Computed properties of Th4N4BrF3 (I4mm)

This crystal was derived from ThNCl (P4/nmm) by replacing 25% of the Cl by Br in an ordered pattern, then replacing Cl by F.

How was it computed?
r2SCAN: meta-GGA DFT (our DFT code), gave the structure
HSE06: hybrid DFT (our DFT code), at the r2SCAN geometry

Computing times, on virtual CPUs of a shared AMD EPYC server
Method | k-points | One run
r2SCAN (our DFT code) | 5×5×5 | 62 s on 1 CPU
r2SCAN+SOC (our DFT code) | 5×5×5 | 2.4 min on 1 CPU
ωB97X (VASP) | 3×3×3 | not given
HSE06 (our DFT code) | 3×3×3 | 71 s on 1 CPU
HSE06+BSE (VASP) | 5×5×5 | not given
One run is the wall time to compute the 12-atom cell from scratch, at fixed geometry with those k-points, plus any analysis of its bands, orbitals and charges, which differs between methods. The time of a method with +BSE in its name includes its semilocal bands and screening, but not the run whose gap it borrows.

A machine-learned potential finds that this structure, once disturbed, distorts and gains at least 105 meV per atom. Spin-orbit coupling is left out of the properties listed below, though the crystal holds Th. The formation energy's elemental references include the Br2 molecule.

Where are the atoms?
The crystal is tetragonal (I4mm). Its primitive cell in POSCAR format:
Th4N4BrF3
1.0
-4.1187 4.1187 0
-4.1187 -4.1187 0
4.1187 0 6.3044
N Br F Th
4 1 3 4
Direct
0.0001 0.0001 0.9981
0.4981 0.4981 0.9981
0.0001 0.4981 0.9981
0.4981 0.0001 0.9981
0.0578 0.0578 0.6157
0.5377 0.5377 0.5754
0.4613 0.9613 0.4225
0.9613 0.4613 0.4225
0.8303 0.8303 0.1606
0.3434 0.3434 0.1869
0.656 0.156 0.8119
0.156 0.656 0.8119

What does the calculation predict?
Property | Method and value
Band gap (eV) | r2SCAN gives 3.00, HSE06 gives 3.87
Formation energy (eV/atom) | r2SCAN gives −2.748
Volume per atom (Å³) | r2SCAN gives 17.82
Harmonic-mean electron mass (m_e) | r2SCAN gives 0.917

In r2SCAN the gap is indirect; the valence edge is mainly N p; the conduction edge is mainly Th f and Th d. ωB97X typically makes a semiconductor's gap 4.2 eV too wide. The hybrid ωB97X in the program VASP disagrees on the band gap, giving 8.38 eV. EV93 in the program VASP disagrees on the harmonic-mean electron mass, giving 1.174 m_e.

What is known of its stability?
At 0 K, r2SCAN finds it unstable, with imaginary vibration at the zone centre (down to 99i cm⁻¹).